Relaxed structures from a DFT study of Sb on Ga's site in GaN (P63mc)

They can include metastable forms and reference structures, such as a clean host or a free molecule. Learned potentials proposed many of the starting structures, and made any amorphous part.

A periodic cell (Ga35N36Sb, charge +2), relaxed in r2SCAN:
72
Lattice="9.5516 0 0 4.7758 8.2719 0 0 0 10.3689" pbc="T T T"
Ga 3.246 1.859 0.015
Ga 6.324 1.862 0.016
Ga 7.92 4.638 0.017
Ga 11.195 4.638 0.015
Ga 6.384 7.295 0.017
Ga 12.736 7.298 0.015
Ga 9.562 7.358 0.011
N 4.777 4.592 1.944
N 3.183 1.837 1.952
N 6.374 1.838 1.952
N 9.556 1.837 1.988
N 7.961 4.59 1.953
N 11.145 4.59 1.952
N 6.367 7.35 1.953
N 9.554 7.351 1.954
N 12.742 7.352 1.952
Ga 1.643 0.887 2.635
Ga 4.779 0.913 2.6
Ga 7.915 0.889 2.635
Ga 3.192 3.678 2.601
Ga 6.361 3.679 2.602
Ga 9.553 3.731 2.636
Ga 4.778 6.421 2.603
Ga 7.967 6.434 2.602
Ga 11.142 6.434 2.6
N 4.784 0.922 4.543
N 3.192 3.679 4.544
N 6.375 3.681 4.544
N 4.784 6.434 4.545
N 7.969 6.438 4.544
N 11.152 6.438 4.543
N 1.598 0.922 4.564
N 7.97 0.923 4.564
N 9.559 3.678 4.565
Ga 3.202 1.848 5.182
Ga 6.366 1.849 5.182
Ga 9.559 1.841 5.192
Ga 4.783 4.597 5.184
Ga 7.955 4.605 5.182
Ga 11.162 4.605 5.182
Ga 6.374 7.343 5.183
Ga 12.745 7.343 5.182
Ga 9.56 7.356 5.181
N 3.194 1.841 7.137
N 6.364 1.842 7.137
N 4.777 4.593 7.137
N 7.953 4.599 7.137
N 11.154 4.598 7.137
N 6.37 7.341 7.137
N 12.74 7.342 7.137
N 9.556 7.352 7.132
N 9.556 1.838 7.168
Ga 1.616 0.904 7.699
Ga 7.943 0.906 7.699
Ga 9.553 3.701 7.697
Ga 4.78 0.912 7.759
Ga 3.191 3.677 7.765
Ga 6.364 3.678 7.766
Ga 4.779 6.425 7.765
Ga 7.969 6.436 7.758
Ga 11.142 6.436 7.759
N 1.633 0.898 9.709
N 4.786 0.912 9.716
N 7.94 0.904 9.708
N 3.185 3.675 9.723
N 6.379 3.678 9.723
N 9.556 3.723 9.708
N 4.784 6.438 9.723
N 7.979 6.444 9.715
N 11.143 6.445 9.716
Sb 9.562 1.845 10.36
Ga 4.781 4.596 10.367

A periodic cell (Ga35N36Sb), relaxed in r2SCAN:
72
Lattice="9.5516 0 0 4.7758 8.2719 0 0 0 10.3689" pbc="T T T"
Ga 4.784 4.598 0.014
Ga 9.558 7.354 0.011
Sb 9.566 1.83 0.082
N 3.174 1.829 1.94
N 6.382 1.829 1.942
N 11.134 4.59 1.945
N 6.372 7.368 1.948
N 12.737 7.368 1.943
N 4.779 4.595 1.959
N 7.975 4.59 1.951
N 9.555 7.351 1.955
Ga 4.778 0.92 2.587
Ga 3.18 3.672 2.589
Ga 6.378 3.671 2.592
Ga 4.778 6.443 2.59
Ga 7.961 6.433 2.591
Ga 11.149 6.433 2.591
Ga 1.64 0.894 2.713
Ga 7.918 0.894 2.711
N 9.554 1.841 2.749
Ga 9.555 3.733 2.717
N 4.782 0.922 4.532
N 3.193 3.681 4.538
N 6.375 3.679 4.542
N 4.782 6.437 4.539
N 7.965 6.436 4.536
N 11.152 6.437 4.536
N 1.692 0.871 4.653
N 7.876 0.87 4.652
N 9.561 3.788 4.657
Ga 9.559 1.843 4.97
Ga 6.342 1.848 5.205
Ga 3.225 1.85 5.204
Ga 4.783 4.599 5.179
Ga 7.945 4.622 5.208
Ga 11.175 4.623 5.208
Ga 6.384 7.324 5.204
Ga 12.733 7.325 5.205
Ga 9.558 7.356 5.171
N 9.553 1.836 7.042
N 3.211 1.854 7.144
N 6.345 1.853 7.145
N 4.779 4.594 7.137
N 7.937 4.606 7.149
N 11.171 4.606 7.149
N 6.369 7.319 7.143
N 12.74 7.32 7.145
N 9.554 7.351 7.132
Ga 1.592 0.918 7.646
Ga 7.964 0.918 7.651
Ga 9.554 3.668 7.656
Ga 4.778 0.913 7.78
Ga 3.194 3.679 7.784
Ga 6.363 3.679 7.785
Ga 4.779 6.423 7.784
Ga 7.966 6.434 7.783
Ga 11.142 6.434 7.782
N 1.676 0.877 9.598
N 7.899 0.883 9.605
N 9.558 3.751 9.615
N 4.785 0.91 9.731
N 3.194 3.68 9.739
N 6.373 3.679 9.739
N 4.783 6.435 9.739
N 7.974 6.436 9.735
N 11.142 6.439 9.732
Ga 3.213 1.839 10.357
Ga 6.357 1.838 10.359
Ga 7.957 4.611 10.367
Ga 11.161 4.614 10.363
Ga 6.385 7.34 10.363
Ga 12.731 7.34 10.36

A periodic cell (Ga35N36Sb, charge +1, atomic moments summing to 0.8 μB), relaxed in r2SCAN:
72
Lattice="9.5516 0 0 4.7758 8.2719 0 0 0 10.3689" pbc="T T T"
Sb 9.555 1.834 0.018
Ga 3.241 1.851 0.007
Ga 6.328 1.85 0.006
Ga 4.783 4.598 -0.001
Ga 7.935 4.63 0.009
Ga 11.184 4.634 0.008
Ga 6.388 7.31 0.008
Ga 12.728 7.31 0.006
Ga 9.558 7.355 0
N 4.78 4.595 1.946
N 9.555 7.351 1.947
N 3.187 1.835 1.952
N 6.374 1.836 1.951
N 7.966 4.594 1.954
N 11.146 4.595 1.952
N 6.372 7.355 1.953
N 12.74 7.356 1.951
N 9.56 1.841 2.134
Ga 4.781 0.913 2.594
Ga 3.191 3.677 2.594
Ga 6.368 3.677 2.594
Ga 4.78 6.429 2.594
Ga 7.968 6.436 2.595
Ga 11.143 6.437 2.594
Ga 1.642 0.893 2.653
Ga 7.921 0.894 2.651
Ga 9.556 3.73 2.654
N 4.783 0.919 4.538
N 3.193 3.681 4.539
N 6.372 3.68 4.539
N 4.783 6.434 4.538
N 7.968 6.437 4.54
N 11.149 6.438 4.538
N 1.61 0.916 4.582
N 7.958 0.917 4.58
N 9.559 3.692 4.584
Ga 3.206 1.849 5.183
Ga 6.361 1.848 5.182
Ga 9.559 1.842 5.18
Ga 4.783 4.598 5.183
Ga 7.952 4.606 5.184
Ga 11.166 4.608 5.184
Ga 6.375 7.34 5.183
Ga 12.742 7.34 5.181
Ga 9.558 7.355 5.181
N 3.198 1.845 7.129
N 6.357 1.846 7.127
N 9.554 1.836 7.15
N 4.779 4.593 7.136
N 7.95 4.6 7.131
N 11.159 4.6 7.13
N 6.369 7.336 7.129
N 12.74 7.335 7.126
N 9.554 7.351 7.133
Ga 1.619 0.904 7.699
Ga 7.937 0.903 7.695
Ga 9.555 3.702 7.7
Ga 4.779 0.914 7.767
Ga 3.191 3.677 7.77
Ga 6.366 3.677 7.77
Ga 4.779 6.427 7.769
Ga 7.965 6.434 7.768
Ga 11.144 6.434 7.767
N 1.697 0.868 9.668
N 4.783 0.913 9.719
N 7.865 0.863 9.661
N 3.191 3.678 9.728
N 6.376 3.677 9.727
N 9.56 3.785 9.67
N 4.783 6.438 9.727
N 7.971 6.438 9.722
N 11.143 6.439 9.72

A periodic cell (Ga69N70Sb, charge +2), relaxed in r2SCAN:
140
Lattice="9.5516 5.5146 -5.1844 3.1839 11.0292 5.1844 11.1435 -2.7573 5.1844" pbc="T T T"
N 7.958 4.594 -3.233
N 11.142 4.596 -3.232
N 9.551 7.352 -3.197
Ga 6.357 3.665 -2.585
Ga 9.551 3.668 -2.582
Ga 7.903 6.401 -2.554
Ga 11.199 6.402 -2.553
N 1.634 0.894 -0.659
N 6.368 3.674 -0.638
N 9.551 3.677 -0.639
N 12.734 3.676 -0.641
N 15.911 3.669 -0.644
N 7.96 6.432 -0.635
N 11.143 6.432 -0.634
N 14.327 6.432 -0.637
N 9.552 9.188 -0.634
N 12.738 9.191 -0.634
N 11.144 11.946 -0.637
Ga 6.379 1.838 0.002
Ga 9.546 1.838 -0.012
Ga 12.741 1.84 -0.014
Ga 3.258 1.861 0.018
Ga 4.789 4.602 0.007
Ga 7.96 4.588 0.006
Ga 11.142 4.588 0.004
Ga 14.316 4.597 0.002
Ga 17.437 4.617 0.016
Ga 6.363 7.355 0.006
Ga 9.551 7.351 0.01
Ga 12.739 7.357 0.01
Ga 15.908 7.362 0.005
Ga 7.954 10.111 0.004
Ga 11.15 10.109 0.01
Ga 14.332 10.112 0.007
Ga 12.738 12.851 0.004
N 9.544 1.844 1.95
N 12.743 1.845 1.949
N 4.774 -0.917 1.952
N 3.185 1.84 1.954
N 6.368 1.838 1.954
N 15.919 1.837 1.955
N 1.594 4.595 1.954
N 4.774 4.594 1.955
N 7.957 4.596 1.952
N 11.142 4.596 1.951
N 14.328 4.595 1.952
N 17.509 4.594 1.952
N 6.367 7.349 1.952
N 9.551 7.352 1.95
N 12.735 7.352 1.956
N 15.922 7.351 1.955
N 19.103 7.35 1.953
N 7.96 10.108 1.951
N 11.143 10.109 1.956
N 14.329 10.11 1.961
N 17.513 10.11 1.953
N 9.552 12.867 1.952
N 12.736 12.87 1.955
N 15.92 12.868 1.953
Ga 11.143 0.948 2.509
Ga 4.788 0.915 2.6
Ga 7.955 0.921 2.584
Ga 14.33 0.92 2.586
Ga 3.193 3.681 2.609
Ga 6.368 3.678 2.595
Ga 9.548 3.688 2.586
Ga 12.734 3.687 2.587
Ga 15.905 3.672 2.599
Ga 4.777 6.432 2.595
Ga 7.96 6.433 2.59
Ga 11.142 6.435 2.591
Ga 14.326 6.434 2.59
Ga 17.504 6.436 2.603
Ga 20.696 6.497 2.632
Ga 6.377 9.182 2.586
Ga 9.553 9.188 2.591
Ga 12.736 9.191 2.593
Ga 15.92 9.192 2.593
Ga 19.101 9.203 2.595
Ga 7.969 11.941 2.587
Ga 11.144 11.946 2.59
Ga 14.329 11.948 2.593
Ga 17.513 11.949 2.588
Ga 15.929 14.697 2.595
N 9.511 -1.863 4.524
N 7.962 0.916 4.544
N 14.327 0.917 4.544
N 11.144 0.966 4.525
N 6.37 3.676 4.546
N 9.554 3.684 4.541
N 12.736 3.684 4.541
N 15.919 3.675 4.546
N 4.778 6.433 4.546
N 7.964 6.434 4.541
N 11.144 6.432 4.543
N 14.329 6.431 4.543
N 17.513 6.43 4.546
N 3.185 9.192 4.544
N 6.377 9.186 4.54
N 9.552 9.189 4.543
N 19.104 9.187 4.544
N 7.967 11.942 4.541
N 11.144 11.948 4.542
N 17.514 11.948 4.542
N 20.687 11.942 4.541
N 12.735 9.189 4.553
N 15.92 9.191 4.553
N 14.329 11.946 4.553
Sb 11.144 -0.919 5.171
Ga 9.495 1.891 5.202
Ga 12.793 1.889 5.203
Ga 7.953 4.606 5.185
Ga 11.144 4.605 5.186
Ga 14.334 4.604 5.186
Ga 6.375 7.34 5.185
Ga 12.735 7.345 5.17
Ga 15.918 7.347 5.173
Ga 9.554 7.353 5.181
Ga 4.794 10.034 5.202
Ga 7.969 10.104 5.186
Ga 11.137 10.111 5.17
Ga 14.325 10.108 5.169
Ga 17.516 10.113 5.171
Ga 20.692 10.098 5.187
Ga 22.27 12.791 5.2
Ga 19.097 12.863 5.188
N 11.145 4.592 7.137
N 14.328 4.595 7.138
N 12.733 7.342 7.134
N 15.921 7.343 7.135
N 9.552 7.353 7.134
N 11.133 10.113 7.133
N 17.521 10.113 7.134
N 14.328 10.11 7.161
Ga 12.71 9.176 7.692
Ga 15.944 9.176 7.694
Ga 12.738 3.689 7.785
Ga 11.133 6.428 7.771
Ga 14.327 6.428 7.769
Ga 9.542 9.184 7.77

A periodic cell (Ga69N70Sb), relaxed in r2SCAN:
140
Lattice="9.5516 5.5146 -5.1844 3.1839 11.0292 5.1844 11.1435 -2.7573 5.1844" pbc="T T T"
N 7.957 4.611 -3.249
N 11.144 4.614 -3.245
Ga 6.368 3.676 -2.604
Ga 9.551 3.697 -2.599
Ga 7.917 6.41 -2.482
Ga 11.187 6.41 -2.477
N 9.552 7.354 -2.446
N 1.663 0.882 -0.763
N 6.355 3.658 -0.651
N 12.745 3.665 -0.661
N 15.914 3.674 -0.664
N 11.157 11.971 -0.65
N 9.55 3.683 -0.648
N 14.354 6.433 -0.65
N 12.735 9.19 -0.64
N 7.86 6.376 -0.54
N 11.244 6.377 -0.536
N 9.554 9.308 -0.535
Ga 9.552 7.354 -0.198
Ga 3.211 1.837 -0.008
Ga 6.367 1.832 -0.009
Ga 9.547 1.842 -0.032
Ga 12.749 1.838 -0.034
Ga 4.774 4.595 -0.01
Ga 7.942 4.562 0.03
Ga 11.159 4.56 0.027
Ga 14.325 4.595 -0.017
Ga 17.485 4.594 -0.018
Ga 6.329 7.355 0.03
Ga 12.777 7.356 0.03
Ga 15.933 7.354 -0.009
Ga 7.937 10.142 0.027
Ga 11.167 10.145 0.03
Ga 14.327 10.11 -0.007
Ga 12.743 12.879 -0.009
N 4.773 -0.917 1.933
N 3.173 1.83 1.943
N 6.363 1.838 1.942
N 9.535 1.841 1.916
N 12.753 1.844 1.916
N 15.922 1.84 1.938
N 1.58 4.591 1.943
N 4.765 4.59 1.945
N 14.329 4.595 1.936
N 17.523 4.586 1.935
N 15.936 7.347 1.943
N 19.118 7.346 1.939
N 9.55 7.352 1.869
N 14.334 10.115 1.944
N 17.514 10.113 1.932
N 9.552 12.87 1.935
N 12.739 12.886 1.943
N 15.923 12.87 1.932
N 7.954 4.579 1.971
N 11.143 4.576 1.969
N 6.35 7.357 1.971
N 12.753 7.36 1.971
N 7.942 10.119 1.969
N 11.158 10.122 1.971
Ga 11.144 0.939 2.488
Ga 7.976 6.444 2.547
Ga 11.125 6.443 2.542
Ga 9.55 9.171 2.542
Ga 4.777 0.918 2.583
Ga 7.956 0.917 2.568
Ga 14.33 0.921 2.574
Ga 3.172 3.67 2.593
Ga 6.358 3.674 2.591
Ga 9.547 3.668 2.588
Ga 12.74 3.675 2.583
Ga 15.919 3.678 2.581
Ga 4.768 6.428 2.591
Ga 14.339 6.431 2.579
Ga 17.528 6.424 2.585
Ga 6.358 9.192 2.588
Ga 12.745 9.197 2.588
Ga 15.927 9.19 2.571
Ga 19.103 9.192 2.573
Ga 7.961 11.954 2.582
Ga 11.147 11.961 2.58
Ga 14.33 11.956 2.571
Ga 17.516 11.951 2.565
Ga 15.92 14.706 2.572
Ga 20.696 6.485 2.708
N 9.481 -1.88 4.413
N 11.148 0.994 4.426
N 7.974 0.914 4.527
N 14.32 0.914 4.533
N 6.367 3.675 4.541
N 9.546 3.679 4.538
N 12.735 3.682 4.534
N 15.897 3.673 4.533
N 4.775 6.433 4.541
N 7.963 6.435 4.515
N 11.138 6.432 4.509
N 14.332 6.428 4.526
N 17.517 6.428 4.536
N 3.187 9.204 4.527
N 6.369 9.184 4.538
N 9.548 9.186 4.509
N 12.736 9.191 4.535
N 15.925 9.19 4.524
N 19.099 9.206 4.523
N 7.965 11.944 4.534
N 20.69 11.944 4.52
N 11.141 11.954 4.526
N 14.33 11.953 4.524
N 17.52 11.953 4.515
Ga 12.731 7.342 5.139
Ga 9.552 7.353 5.149
Ga 11.132 10.112 5.139
Ga 14.33 10.111 5.141
Ga 9.543 1.859 5.174
Ga 12.748 1.862 5.177
Ga 7.956 4.607 5.163
Ga 11.139 4.604 5.161
Ga 14.322 4.598 5.175
Ga 6.376 7.343 5.164
Ga 15.921 7.347 5.151
Ga 4.79 10.092 5.173
Ga 7.965 10.102 5.161
Ga 17.517 10.122 5.15
Ga 20.694 10.108 5.167
Ga 22.273 12.845 5.167
Ga 19.104 12.868 5.167
Sb 11.14 -0.925 5.293
N 11.143 4.593 7.117
N 14.325 4.593 7.127
N 12.733 7.332 7.09
N 15.913 7.338 7.099
N 9.553 7.355 7.107
N 11.123 10.119 7.09
N 14.326 10.11 7.098
N 17.526 10.124 7.099
Ga 11.139 6.431 7.748
Ga 9.547 9.189 7.748
Ga 12.711 9.178 7.659
Ga 15.937 9.182 7.67
Ga 12.734 3.68 7.767
Ga 14.323 6.433 7.752

A periodic cell (Ga69N70Sb, charge +1, atomic moments summing to 0.8 μB), relaxed in r2SCAN:
140
Lattice="9.5516 5.5146 -5.1844 3.1839 11.0292 5.1844 11.1435 -2.7573 5.1844" pbc="T T T"
N 7.956 4.596 -3.232
N 11.144 4.6 -3.231
N 9.553 7.353 -3.054
Ga 6.361 3.669 -2.586
Ga 9.551 3.676 -2.586
Ga 7.913 6.407 -2.537
Ga 11.188 6.409 -2.531
N 1.701 0.861 -0.698
N 6.369 3.674 -0.635
N 9.549 3.68 -0.639
N 12.729 3.676 -0.642
N 15.893 3.67 -0.642
N 7.949 6.426 -0.609
N 11.156 6.425 -0.604
N 14.329 6.434 -0.633
N 9.552 9.204 -0.604
N 12.736 9.19 -0.63
N 11.146 11.947 -0.633
Ga 6.383 1.838 0.006
Ga 9.548 1.84 -0.012
Ga 12.743 1.84 -0.015
Ga 3.249 1.85 0.013
Ga 4.786 4.6 0.008
Ga 7.958 4.587 0.016
Ga 11.142 4.584 0.014
Ga 14.311 4.596 0.003
Ga 17.446 4.603 0.005
Ga 6.361 7.354 0.016
Ga 9.552 7.352 0.004
Ga 12.743 7.356 0.019
Ga 15.915 7.359 0.005
Ga 7.95 10.113 0.014
Ga 11.151 10.114 0.019
Ga 14.328 10.11 0.009
Ga 12.739 12.86 0.005
N 9.541 1.847 1.942
N 12.749 1.847 1.94
N 4.773 -0.916 1.953
N 3.184 1.837 1.959
N 6.368 1.84 1.958
N 15.921 1.839 1.956
N 1.592 4.596 1.959
N 4.774 4.594 1.959
N 7.956 4.594 1.962
N 11.143 4.592 1.961
N 14.327 4.597 1.953
N 17.51 4.592 1.952
N 6.365 7.35 1.961
N 9.552 7.353 1.952
N 12.74 7.354 1.965
N 15.925 7.353 1.956
N 19.107 7.351 1.953
N 7.957 10.111 1.961
N 11.147 10.113 1.965
N 14.329 10.111 1.961
N 17.512 10.111 1.954
N 9.553 12.867 1.953
N 12.738 12.872 1.956
N 15.921 12.868 1.954
Ga 11.146 0.951 2.519
Ga 4.785 0.917 2.602
Ga 7.958 0.921 2.586
Ga 14.33 0.921 2.587
Ga 3.187 3.678 2.607
Ga 6.367 3.678 2.601
Ga 9.548 3.683 2.593
Ga 12.737 3.683 2.594
Ga 15.909 3.675 2.599
Ga 4.777 6.432 2.601
Ga 7.962 6.435 2.592
Ga 11.143 6.434 2.591
Ga 14.331 6.434 2.593
Ga 17.511 6.433 2.598
Ga 6.372 9.184 2.593
Ga 9.552 9.19 2.591
Ga 12.738 9.192 2.598
Ga 15.921 9.193 2.594
Ga 19.102 9.198 2.593
Ga 7.966 11.946 2.594
Ga 14.33 11.949 2.594
Ga 11.145 11.951 2.593
Ga 17.515 11.95 2.588
Ga 15.925 14.701 2.593
Ga 20.696 6.485 2.653
N 9.437 -1.906 4.478
N 7.962 0.917 4.545
N 14.331 0.919 4.547
N 11.149 1.038 4.487
N 9.546 3.695 4.545
N 12.745 3.696 4.547
N 15.92 3.676 4.55
N 7.965 6.435 4.544
N 11.144 6.433 4.541
N 14.333 6.434 4.541
N 17.515 6.428 4.546
N 3.185 9.192 4.545
N 6.382 9.174 4.545
N 9.552 9.188 4.542
N 19.101 9.183 4.542
N 7.983 11.944 4.547
N 17.513 11.948 4.539
N 20.678 11.927 4.542
N 11.148 11.95 4.541
N 6.367 3.677 4.551
N 4.777 6.431 4.551
N 12.736 9.189 4.553
N 15.921 9.191 4.55
N 14.329 11.947 4.55
Sb 11.139 -0.925 5.195
Ga 9.515 1.886 5.192
Ga 12.779 1.886 5.197
Ga 7.953 4.607 5.187
Ga 11.145 4.604 5.186
Ga 14.336 4.607 5.191
Ga 6.375 7.34 5.187
Ga 12.736 7.344 5.168
Ga 15.921 7.348 5.172
Ga 9.556 7.354 5.182
Ga 4.8 10.053 5.192
Ga 7.968 10.105 5.186
Ga 11.136 10.114 5.168
Ga 14.326 10.108 5.174
Ga 17.518 10.114 5.17
Ga 20.688 10.095 5.188
Ga 22.261 12.806 5.189
Ga 19.096 12.863 5.187
N 11.145 4.591 7.137
N 14.33 4.594 7.143
N 12.734 7.335 7.122
N 15.921 7.339 7.126
N 9.553 7.353 7.134
N 11.128 10.117 7.122
N 17.526 10.118 7.124
N 14.328 10.11 7.151
Ga 12.706 9.174 7.697
Ga 15.948 9.177 7.703
Ga 12.738 3.685 7.786
Ga 11.137 6.428 7.773
Ga 14.328 6.431 7.771
Ga 9.543 9.188 7.773

A periodic cell (Ga35N36Sb), relaxed in r2SCAN:
72
Lattice="9.5516 0 0 4.7758 8.2719 0 0 0 10.3689" pbc="T T T"
Ga 4.779 4.603 0.003
Ga 7.96 4.558 0.02
Ga 11.149 4.558 0.021
Ga 9.553 7.333 0.002
Sb 9.557 1.568 0.092
N 6.37 1.846 1.949
N 12.728 7.378 1.949
N 3.179 1.846 1.95
N 4.775 4.608 1.951
N 7.961 4.607 1.967
N 11.141 4.609 1.966
N 6.374 7.376 1.955
N 9.55 7.355 1.952
N 9.553 1.932 2.289
Ga 4.775 0.919 2.581
Ga 3.182 3.688 2.594
Ga 6.367 3.688 2.595
Ga 7.957 6.445 2.596
Ga 11.145 6.447 2.596
Ga 4.773 6.451 2.579
Ga 1.613 0.926 2.662
Ga 7.939 0.928 2.659
Ga 9.551 3.77 2.704
N 4.779 0.915 4.523
N 3.186 3.69 4.542
N 6.37 3.69 4.543
N 4.778 6.438 4.53
N 7.965 6.434 4.547
N 11.143 6.434 4.547
N 1.618 0.912 4.597
N 7.942 0.913 4.594
N 9.554 3.723 4.639
Ga 9.555 1.849 5.16
Ga 3.212 1.853 5.173
Ga 6.347 1.853 5.171
Ga 4.778 4.603 5.184
Ga 7.95 4.61 5.221
Ga 11.159 4.61 5.22
Ga 6.372 7.336 5.181
Ga 12.736 7.337 5.18
Ga 9.554 7.356 5.187
N 9.549 1.796 7.128
N 3.212 1.851 7.102
N 6.333 1.851 7.1
N 4.773 4.589 7.137
N 6.372 7.306 7.119
N 9.549 7.341 7.141
N 12.727 7.306 7.117
N 7.958 4.574 7.17
N 11.14 4.573 7.17
Ga 1.638 0.889 7.671
Ga 7.908 0.89 7.67
Ga 4.773 0.91 7.777
Ga 9.549 3.628 7.764
Ga 3.19 3.665 7.783
Ga 6.356 3.665 7.782
Ga 4.773 6.423 7.773
Ga 7.963 6.415 7.79
Ga 11.135 6.415 7.789
N 1.833 0.833 9.571
N 7.726 0.833 9.569
N 4.778 0.889 9.724
N 3.196 3.671 9.737
N 6.36 3.67 9.736
N 4.776 6.436 9.726
N 7.982 6.378 9.74
N 11.122 6.376 9.738
N 9.555 3.582 9.751
Ga 3.245 1.837 10.363
Ga 6.314 1.835 10.362
Ga 6.4 7.327 10.36
Ga 12.702 7.326 10.354

A periodic cell (Ga35N36Sb), relaxed in r2SCAN:
72
Lattice="9.5516 0 0 4.7758 8.2719 0 0 0 10.3689" pbc="T T T"
Ga 3.194 1.842 0.009
Ga 6.343 1.842 0.011
Ga 4.769 4.597 0.011
Ga 7.942 4.637 -0.001
Ga 6.362 7.342 0.011
Ga 12.725 7.343 0.012
Ga 9.543 7.36 0.011
Sb 9.545 1.925 0.088
N 3.161 1.821 1.962
N 6.362 1.823 1.963
N 4.762 4.588 1.958
N 7.96 4.584 1.958
N 11.117 4.584 1.956
N 9.537 7.348 1.96
N 6.356 7.351 1.964
N 12.719 7.351 1.964
N 9.538 1.794 2.429
Ga 4.762 0.912 2.602
Ga 3.166 3.667 2.593
Ga 6.359 3.667 2.593
Ga 4.762 6.429 2.601
Ga 7.948 6.426 2.595
Ga 11.126 6.426 2.596
Ga 1.62 0.88 2.708
Ga 7.904 0.88 2.707
Ga 9.539 3.692 2.689
N 4.767 0.918 4.55
N 3.18 3.675 4.541
N 6.356 3.675 4.542
N 4.767 6.431 4.55
N 7.954 6.437 4.541
N 11.133 6.436 4.543
N 1.629 0.894 4.642
N 7.909 0.897 4.643
N 9.543 3.722 4.625
Ga 9.546 1.837 5.135
Ga 3.198 1.848 5.209
Ga 6.337 1.848 5.208
Ga 4.768 4.594 5.189
Ga 7.929 4.613 5.191
Ga 11.158 4.611 5.192
Ga 6.365 7.328 5.206
Ga 12.722 7.329 5.205
Ga 9.543 7.353 5.191
N 9.537 1.848 7.122
N 4.764 4.594 7.145
N 7.913 4.616 7.124
N 11.165 4.614 7.125
N 6.351 7.332 7.144
N 12.729 7.332 7.144
N 9.54 7.354 7.147
N 6.337 1.85 7.151
N 3.189 1.851 7.15
Ga 1.588 0.913 7.703
Ga 7.937 0.913 7.707
Ga 9.538 3.719 7.665
Ga 4.763 0.918 7.795
Ga 3.176 3.681 7.788
Ga 6.353 3.68 7.787
Ga 4.764 6.427 7.79
Ga 7.947 6.437 7.792
Ga 11.133 6.437 7.79
N 1.665 0.869 9.647
N 9.546 3.904 9.568
N 4.769 0.923 9.744
N 7.877 0.873 9.654
N 3.173 3.683 9.745
N 6.363 3.681 9.743
N 4.767 6.434 9.745
N 7.945 6.46 9.742
N 11.14 6.464 9.738
Ga 11.147 4.643 10.366

A periodic cell (Ga35N36Sb, charge +2), relaxed in HSE06:
72
Lattice="9.5516 0 0 4.7758 8.2719 0 0 0 10.3689" pbc="T T T"
Ga 3.249 1.861 0.015
Ga 6.319 1.863 0.015
Ga 4.782 4.597 0.002
Ga 7.919 4.638 0.016
Ga 11.198 4.638 0.016
Ga 6.384 7.294 0.015
Ga 12.735 7.296 0.015
Ga 9.56 7.357 0.008
N 4.778 4.593 1.948
N 3.185 1.837 1.951
N 6.373 1.838 1.951
N 9.555 1.838 1.973
N 7.962 4.592 1.951
N 11.146 4.592 1.951
N 6.368 7.351 1.951
N 9.555 7.351 1.951
N 12.741 7.352 1.951
Ga 1.647 0.887 2.633
Ga 4.779 0.911 2.603
Ga 7.911 0.888 2.634
Ga 3.193 3.678 2.605
Ga 6.363 3.679 2.605
Ga 9.554 3.735 2.634
Ga 4.778 6.423 2.605
Ga 7.969 6.436 2.603
Ga 11.141 6.436 2.603
N 4.784 0.921 4.545
N 3.193 3.68 4.547
N 6.373 3.68 4.547
N 4.784 6.434 4.546
N 7.969 6.437 4.545
N 11.151 6.437 4.545
N 1.6 0.921 4.558
N 7.968 0.922 4.559
N 9.559 3.68 4.559
Ga 3.202 1.848 5.18
Ga 6.365 1.848 5.181
Ga 9.56 1.841 5.178
Ga 4.782 4.598 5.187
Ga 7.955 4.604 5.18
Ga 11.163 4.604 5.181
Ga 6.374 7.341 5.18
Ga 12.744 7.342 5.181
Ga 9.56 7.356 5.181
N 3.192 1.839 7.137
N 6.366 1.84 7.137
N 4.778 4.593 7.141
N 7.957 4.598 7.136
N 11.151 4.597 7.137
N 6.371 7.344 7.136
N 12.739 7.345 7.137
N 9.555 7.351 7.135
N 9.555 1.837 7.157
Ga 1.615 0.905 7.695
Ga 7.944 0.907 7.697
Ga 9.554 3.699 7.694
Ga 4.78 0.913 7.761
Ga 3.19 3.677 7.767
Ga 6.367 3.678 7.767
Ga 4.779 6.427 7.766
Ga 7.968 6.436 7.76
Ga 11.143 6.436 7.762
N 1.625 0.903 9.714
N 4.785 0.914 9.722
N 7.945 0.908 9.715
N 3.187 3.676 9.728
N 6.378 3.678 9.728
N 9.557 3.71 9.714
N 4.784 6.439 9.728
N 7.975 6.441 9.721
N 11.146 6.442 9.722
Sb 9.562 1.841 10.353
